Relaxed structures: Ag2InGaSe2Te2

Films of Ag2InGaSe2Te2 with (100) faces were cut to different thicknesses. Each has the bulk's composition, and bare surfaces. Indices refer to the conventional cell of the ordered crystal (C2). The in-plane lattice was held at the bulk's, and all atoms relaxed.

Ag2InGaSe2Te2 (C2), relaxed in HSE06:
{"group": "C2", "cell": {"a": 8.887, "b": 11.952, "c": 6.214, "beta": 134.25}, "sites": [["Ag", "2a", 0, 0.009, 0], ["Ag", "2b", 0, 0.2354, 0.5], ["Ga", "2b", 0, 0.7372, 0.5], ["In", "2a", 0, 0.5003, 0], ["Se", "4c", 0.2229, 0.625, 0.4859], ["Te", "4c", 0.2363, 0.8643, 0.9804]]}

Ag2InGaSe2Te2 (C2), relaxed in PBEsol:
{"group": "C2", "cell": {"a": 8.716, "b": 11.959, "c": 6.119, "beta": 134.38}, "sites": [["Ag", "2a", 0, 0.01, 0], ["Ag", "2b", 0, 0.234, 0.5], ["Ga", "2b", 0, 0.7379, 0.5], ["In", "2a", 0, 0.5001, 0], ["Se", "4c", 0.2324, 0.6252, 0.495], ["Te", "4c", 0.2358, 0.864, 0.9885]]}

The (100) surface of Ag2InGaSe2Te2 (C2), 6.2 Å film, relaxed in HSE06:
16
Lattice="11.9522 0 0 0 6.2148 0 0 0 19.0523" pbc="T T F"
Se 9.695 4.937 6.3
Te 6.822 1.732 6.741
Ga 8.985 0.746 7.372
In 11.351 3.885 7.887
Ag 7.561 4.045 7.979
Te 2.005 4.033 8.566
Ag 3.07 0.259 8.836
Se 10.744 1.507 8.816
Se 4.768 1.564 10.236
Ag 9.046 2.813 10.217
Te 7.981 5.253 10.486
Ag 1.585 5.241 11.073
In 5.375 5.401 11.165
Ga 3.008 2.325 11.681
Te 0.846 1.339 12.311
Se 3.719 4.349 12.752

The (100) surface of Ag2InGaSe2Te2 (C2), 6.2 Å film, relaxed in PBEsol:
16
Lattice="11.9586 0 0 0 6.1191 0 0 0 19.0523" pbc="T T F"
Se 9.796 4.956 6.439
Te 6.848 1.796 6.877
Ga 8.843 0.632 7.781
Ag 7.713 4.085 7.986
In 11.239 3.745 8.127
Te 1.981 3.748 8.606
Ag 3.168 6.079 8.814
Se 10.678 1.405 9.18
Se 4.698 1.619 9.872
Ag 9.147 3.064 10.238
Te 7.96 5.395 10.446
In 5.26 5.398 10.925
Ag 1.734 5.057 11.066
Ga 2.864 2.392 11.271
Te 0.868 1.228 12.175
Se 3.817 4.187 12.614

The (100) surface of Ag2InGaSe2Te2 (C2), 6.2 Å film, relaxed in r2SCAN:
16
Lattice="11.9297 0 0 0 6.195 0 0 0 19.0523" pbc="T T F"
Se 9.629 4.901 6.312
Te 6.757 1.73 6.825
Ga 8.933 0.728 7.384
In 11.316 3.893 7.912
Ag 7.54 4.035 8.056
Te 2.03 3.99 8.515
Se 10.744 1.464 8.777
Ag 3.17 0.179 8.907
Ag 9.135 2.882 10.146
Se 4.779 1.597 10.275
Te 7.995 5.266 10.537
Ag 1.575 5.222 10.996
In 5.351 5.364 11.14
Ga 2.969 2.334 11.669
Te 0.793 1.331 12.227
Se 3.664 4.355 12.74

The (100) surface of Ag2InGaSe2Te2 (C2), 9.3 Å film, relaxed in HSE06:
24
Lattice="11.9522 0 0 0 6.2148 0 0 0 22.1671" pbc="T T F"
Te 7.79 1.376 6.127
Se 10.781 5.11 6.478
In 9.789 2.961 7.139
Ga 9.223 0.016 7.93
Ag 6.561 2.732 8.116
Ag 3.087 6.197 9.001
Se 10.626 1.584 9.138
Te 1.459 4.196 9.307
Te 7.764 4.731 9.513
Se 4.662 1.77 9.703
Ga 2.983 3.083 11.084
Ag 9.473 3.083 11.084
Ag 0.873 6.191 11.084
In 5.959 6.191 11.084
Se 4.662 4.397 12.464
Te 7.764 1.435 12.654
Te 1.459 1.97 12.86
Se 10.626 4.583 13.029
Ag 3.087 6.184 13.166
Ag 6.561 3.435 14.051
Ga 9.223 6.151 14.237
In 9.789 3.206 15.029
Se 10.781 1.057 15.689
Te 7.79 4.79 16.041

The (100) surface of Ag2InGaSe2Te2 (C2), 9.3 Å film, relaxed in PBEsol:
24
Lattice="11.9586 0 0 0 6.1191 0 0 0 22.1671" pbc="T T F"
Te 7.76 1.2 6.318
Se 10.826 4.94 6.684
In 9.686 2.858 7.358
Ga 9.278 6.061 8.129
Ag 6.74 2.649 8.305
Ag 3.01 0.001 9.206
Se 10.768 1.485 9.291
Te 1.361 4.144 9.306
Se 4.617 1.8 9.643
Te 7.809 4.612 9.734
Ga 2.911 3.036 11.084
Ag 9.694 3.036 11.084
Ag 0.735 6.095 11.084
In 5.81 6.095 11.084
Te 7.809 1.459 12.433
Se 4.617 4.271 12.524
Te 1.361 1.927 12.861
Se 10.768 4.586 12.876
Ag 3.01 6.071 12.961
Ag 6.74 3.422 13.863
Ga 9.278 0.01 14.038
In 9.686 3.214 14.809
Se 10.826 1.132 15.483
Te 7.76 4.872 15.849

The (100) surface of Ag2InGaSe2Te2 (C2), 9.3 Å film, relaxed in r2SCAN:
24
Lattice="11.9297 0 0 0 6.195 0 0 0 22.1671" pbc="T T F"
Te 7.7 1.256 6.192
Se 10.736 5.014 6.5
In 9.681 2.892 7.178
Ga 9.223 6.147 7.976
Ag 6.676 2.713 8.208
Ag 3.021 0.002 9.111
Se 10.672 1.52 9.137
Te 1.411 4.175 9.305
Te 7.811 4.687 9.631
Se 4.636 1.79 9.681
Ga 2.951 3.073 11.084
Ag 9.683 3.073 11.084
Ag 0.804 6.171 11.084
In 5.895 6.171 11.084
Te 7.811 1.46 12.536
Se 4.636 4.357 12.486
Te 1.411 1.971 12.862
Se 10.672 4.627 13.03
Ag 3.021 6.144 13.057
Ag 6.676 3.434 13.959
Ga 9.223 0 14.192
In 9.681 3.255 14.989
Se 10.736 1.133 15.667
Te 7.7 4.891 15.976

The (100) surface of Ag2InGaSe2Te2 (C2), 12.5 Å film, relaxed in HSE06:
32
Lattice="11.9522 0 0 0 6.2148 0 0 0 25.282" pbc="T T F"
Te 7.632 1.394 5.88
Se 10.587 4.917 6.524
Ga 8.936 0.122 7.563
Ag 6.491 2.697 7.865
In 11.049 3.388 8.387
Ag 2.807 0.303 9.155
Te 1.725 4.132 9.287
Te 7.548 4.77 9.304
Se 10.329 1.234 9.433
Se 4.705 1.801 9.773
Ag 0.224 6.006 10.781
Ag 9.064 3.099 10.907
In 6.021 6.171 11.135
Ga 3.243 3.114 11.229
Te 1.654 1.482 12.514
Se 4.547 4.6 12.642
Se 10.523 4.661 12.64
Te 7.631 1.565 12.768
In 0.044 3.091 14.147
Ga 9.219 6.148 14.053
Ag 3.088 6.162 14.375
Ag 6.2 3.256 14.501
Se 10.681 1.246 15.509
Se 4.353 1.813 15.849
Te 1.572 4.492 15.978
Te 7.701 5.13 15.995
Ag 8.783 2.744 16.127
In 5.073 5.874 16.895
Ag 0.515 0.35 17.417
Ga 2.96 2.925 17.719
Se 4.611 4.345 18.758
Te 1.655 1.653 19.402

The (100) surface of Ag2InGaSe2Te2 (C2), 12.5 Å film, relaxed in PBEsol:
32
Lattice="11.9586 0 0 0 6.1191 0 0 0 25.282" pbc="T T F"
Te 7.648 1.465 6.007
Se 10.53 4.713 6.707
Ga 9.005 0.17 7.634
Ag 6.501 2.551 8.072
In 10.981 3.554 8.857
Te 1.84 4.027 9.256
Te 7.566 4.68 9.344
Ag 2.657 0.374 9.611
Se 10.333 1.17 9.56
Se 4.715 1.762 9.809
Ag 0.175 5.787 10.736
Ag 9.061 3.038 10.938
In 6.068 6.09 11.195
Ga 3.282 3.093 11.28
Te 1.667 1.372 12.443
Se 10.563 4.562 12.544
Se 4.584 4.557 12.738
Te 7.646 1.628 12.839
Ga 9.261 6.026 14.002
In 0.089 3.03 14.087
Ag 3.081 6.082 14.344
Ag 6.154 3.332 14.546
Se 10.695 1.238 15.473
Se 4.354 1.83 15.722
Ag 8.636 2.627 15.671
Te 1.586 4.44 15.938
Te 7.82 5.092 16.026
In 5.002 5.565 16.425
Ag 0.522 0.449 17.21
Ga 3.026 2.83 17.648
Se 4.551 4.406 18.575
Te 1.669 1.536 19.275

The (100) surface of Ag2InGaSe2Te2 (C2), 12.5 Å film, relaxed in r2SCAN:
32
Lattice="11.9297 0 0 0 6.195 0 0 0 25.282" pbc="T T F"
Te 7.613 1.393 5.896
Se 10.552 4.834 6.585
Ga 8.943 0.122 7.556
Ag 6.486 2.602 7.934
In 10.987 3.455 8.585
Te 1.788 4.078 9.252
Te 7.508 4.744 9.285
Ag 2.683 0.356 9.387
Se 10.327 1.175 9.456
Se 4.703 1.783 9.796
Ag 9.061 3.081 10.841
Ag 0.231 5.922 10.775
In 6.026 6.144 11.163
Ga 3.259 3.107 11.254
Te 1.673 1.439 12.511
Se 10.505 4.635 12.59
Se 4.54 4.597 12.692
Te 7.638 1.599 12.771
Ga 9.223 6.125 14.028
In 0.062 3.088 14.119
Ag 3.096 6.151 14.441
Ag 6.196 3.31 14.507
Se 10.668 1.254 15.486
Se 4.362 1.862 15.826
Ag 8.648 2.682 15.895
Te 1.543 4.489 15.997
Te 7.752 5.155 16.03
In 5.023 5.778 16.697
Ag 0.521 0.435 17.348
Ga 2.979 2.915 17.726
Se 4.587 4.398 18.697
Te 1.648 1.645 19.386

The (100) surface of Ag2InGaSe2Te2 (C2), 15.6 Å film, relaxed in HSE06:
40
Lattice="11.9522 0 0 0 6.2148 0 0 0 28.3968" pbc="T T F"
Te 7.649 1.397 5.867
Se 10.593 4.942 6.478
Ga 8.933 0.112 7.556
Ag 6.453 2.658 7.849
In 11.006 3.352 8.297
Ag 2.835 0.273 9.08
Te 1.677 4.142 9.206
Te 7.575 4.719 9.271
Se 10.298 1.25 9.437
Se 4.695 1.782 9.755
Ag 0.231 6.02 10.74
Ag 9.113 3.174 11.001
Ga 3.18 3.124 11.136
In 6.077 6.158 11.088
Te 1.589 1.551 12.496
Se 4.479 4.621 12.518
Se 10.571 4.759 12.715
Te 7.672 1.51 12.751
Ag 5.876 3.071 14.198
In 11.905 3.071 14.198
Ag 3.073 6.179 14.198
Ga 9.227 6.179 14.198
Te 7.672 4.633 15.646
Se 10.571 1.383 15.682
Se 4.479 1.521 15.879
Te 1.589 4.592 15.901
Ga 3.18 3.019 17.261
In 6.077 6.2 17.309
Ag 9.113 2.968 17.396
Ag 0.231 0.122 17.657
Se 4.695 4.36 18.642
Se 10.298 4.892 18.96
Te 7.575 1.423 19.126
Te 1.677 2 19.191
Ag 2.835 5.87 19.316
In 11.006 2.79 20.099
Ag 6.453 3.484 20.548
Ga 8.933 6.031 20.841
Se 10.593 1.201 21.919
Te 7.649 4.745 22.53

The (100) surface of Ag2InGaSe2Te2 (C2), 15.6 Å film, relaxed in PBEsol:
40
Lattice="11.9586 0 0 0 6.1191 0 0 0 28.3968" pbc="T T F"
Te 7.608 1.416 6.017
Se 10.515 4.711 6.702
Ga 8.983 0.149 7.653
Ag 6.453 2.504 8.074
In 10.97 3.552 8.851
Te 1.821 4.066 9.192
Te 7.594 4.602 9.347
Ag 2.647 0.392 9.613
Se 10.33 1.173 9.569
Se 4.717 1.741 9.862
Ag 0.169 5.786 10.746
Ag 9.167 3.097 11.029
Ga 3.226 3.131 11.226
In 6.116 6.033 11.19
Te 1.574 1.487 12.45
Se 4.492 4.582 12.68
Se 10.597 4.677 12.675
Te 7.718 1.547 12.79
Ag 5.904 3.024 14.198
In 11.94 3.024 14.198
Ag 2.974 6.083 14.198
Ga 9.263 6.083 14.198
Te 7.718 4.5 15.607
Se 10.597 1.371 15.721
Se 4.492 1.466 15.717
Te 1.574 4.561 15.947
In 6.116 0.015 17.206
Ga 3.226 2.917 17.171
Ag 9.167 2.951 17.368
Ag 0.169 0.261 17.651
Se 4.717 4.306 18.535
Se 10.33 4.875 18.827
Ag 2.647 5.656 18.783
Te 7.594 1.446 19.05
Te 1.821 1.982 19.205
In 10.97 2.495 19.545
Ag 6.453 3.543 20.323
Ga 8.983 5.899 20.744
Se 10.515 1.336 21.695
Te 7.608 4.632 22.38

The (100) surface of Ag2InGaSe2Te2 (C2), 15.6 Å film, relaxed in r2SCAN:
40
Lattice="11.9297 0 0 0 6.195 0 0 0 28.3968" pbc="T T F"
Te 7.568 1.358 5.885
Se 10.538 4.843 6.552
Ga 8.919 0.107 7.545
Ag 6.441 2.575 7.919
In 10.954 3.446 8.544
Te 1.768 4.088 9.143
Ag 2.703 0.338 9.343
Te 7.546 4.682 9.273
Se 10.299 1.185 9.452
Se 4.702 1.762 9.807
Ag 0.231 5.912 10.715
Ag 9.154 3.149 10.936
In 6.093 6.122 11.136
Ga 3.198 3.133 11.163
Te 1.57 1.538 12.466
Se 4.47 4.617 12.578
Se 10.562 4.744 12.692
Te 7.702 1.537 12.757
Ag 5.881 3.061 14.198
In 11.886 3.061 14.198
Ag 3.01 6.159 14.198
Ga 9.23 6.159 14.198
Te 7.702 4.585 15.64
Se 10.562 1.379 15.705
Se 4.47 1.506 15.818
Te 1.57 4.585 15.931
Ga 3.198 2.99 17.233
In 6.093 0 17.261
Ag 9.154 2.974 17.461
Ag 0.231 0.21 17.682
Se 4.702 4.361 18.59
Se 10.299 4.938 18.945
Te 7.546 1.441 19.123
Ag 2.703 5.785 19.053
Te 1.768 2.035 19.253
In 10.954 2.676 19.853
Ag 6.441 3.547 20.478
Ga 8.919 6.016 20.852
Se 10.538 1.28 21.844
Te 7.568 4.765 22.511
